Computed properties of Ni2GeAl (P4/mmm)

This crystal was derived from Ni2GaAl (P4/mmm; itself made from NiAl by substitution) by replacing Ga by Ge.

How was it computed?
We optimised the atoms and lattice with plane-wave PBE in VASP, keeping the symmetry. For comparison we relaxed it with the machine-learned potential MACE-MPA-0.

Computing times, on virtual CPUs of a shared server
Method | k-points | One run
PBE (VASP) | 10×10×14 | not given
r2SCAN (GPAW) | 10×10×14 | 5.1 min on 4 CPUs
MACE-MPA-0 | n/a | under 1 s on 1 CPU
One run is the wall time to compute the 4-atom cell from scratch, at fixed geometry with those k-points, plus any analysis of its bands, orbitals and charges, which differs between methods.

The density of states is a broadened average over interpolated bands, and can be 20% or more from the value at the Fermi level itself. The properties listed below are for a state with no moment on Ni.

Where are the atoms?
data_Ni2GeAl
_symmetry_space_group_name_H-M 'P4/mmm'
_symmetry_Int_Tables_number 123
_cell_length_a 4.046
_cell_length_b 4.046
_cell_length_c 3.031
_cell_angle_alpha 90
_cell_angle_beta 90
_cell_angle_gamma 90
loop_
_atom_site_label
_atom_site_fract_x
_atom_site_fract_y
_atom_site_fract_z
Al1 0 0 0.5
Ni1 0 0.5 0
Ge1 0.5 0.5 0.5

What does the calculation predict?
Method | Formation energy (eV/atom) | Volume per atom (Å³) | Bulk modulus (GPa) | Density of states within 0.4 eV of E_F (states/eV per atom)
PBE | −0.369 | 12.40 | n/a | 0.38
MACE-MPA-0 | −0.373 | 12.35 | 156 | n/a

It has no band gap in PBE.

What is known of its stability?
At 0 K, MACE-MPA-0 finds it unstable, with imaginary vibration in a supercell of 64 atoms (down to 29i cm⁻¹).